Rh5Zn (Cmmm)

Rh5Zn was built from Rh5In (Cmmm) by replacing In by Mg, then replacing Mg by Zn.

Method
Our DFT code relaxed the cell in r2SCAN, with our DFT code's soft PAW datasets, plane waves to 500 eV, Gaussian smearing of 0.1 eV. A copy was also relaxed with the hybrid HSE06 (our DFT code), PBEsol (our DFT code) and the machine-learned potential PET-OMAD-S.

Computing times, on virtual CPUs of a shared AMD EPYC server
Method | k-points | One run
r2SCAN (our DFT code) | 10×10×10 | 74 s on 1 CPU
PBEsol (our DFT code) | 10×10×10 | 54 s on 1 CPU
SCAN+rVV10 (VASP) | 10×10×10 | not given
r2SCAN+SOC (our DFT code) | 10×10×10 | 1.9 min on 2 CPUs
HSE06 (our DFT code) | 8×8×8 | 77 s on 6 CPUs
PET-OMAD-S | n/a | under 1 s on 1 CPU
One run is the wall time to compute the 6-atom cell from scratch, at fixed geometry with those k-points, plus any analysis of its bands, orbitals and charges, which differs between methods.

HSE06 tends to make a metal's bands too wide and its moments too large, so a GGA is often nearer to measurement. The density of states is a broadened average over interpolated bands, and can be 20% or more from the value at the Fermi level itself.

Structure
{"space_group": "Cmmm (No. 65)", "abc_angstrom": [3.797, 11.463, 3.778], "angles": [90, 90, 90], "sites": [["Rh", "2a", 0, 0, 0], ["Rh", "4i", 0, 0.3342, 0], ["Rh", "4j", 0, 0.1695, 0.5], ["Zn", "2c", 0, 0.5, 0.5]]}

Properties
Property | Method and value
Formation energy (eV/atom) | r2SCAN gives −0.084, HSE06 gives −0.117, PBEsol gives −0.060, PET-OMAD-S gives −0.078
Volume per atom (Å³) | r2SCAN gives 13.70, HSE06 gives 13.57, PBEsol gives 13.50, PET-OMAD-S gives 13.46
Bulk modulus (GPa) | PBEsol gives 255, PET-OMAD-S gives 238
Density of states at E_F (states/eV per atom) | r2SCAN gives 1.25, HSE06 gives 0.85, PBEsol gives 1.31
Shear modulus (GPa) | PBEsol gives 116, PET-OMAD-S gives 125
Debye temperature from elasticity (K) | PBEsol gives 436, PET-OMAD-S gives 451
Highest phonon at Γ (cm⁻¹) | r2SCAN gives 230, HSE06 gives 232, PBEsol gives 238, PET-OMAD-S gives 229

It has no band gap in r2SCAN, and the states at the Fermi level are mainly Rh d. It has none in HSE06 either.

Stability
At 0 K, r2SCAN finds no imaginary vibration at the zone centre.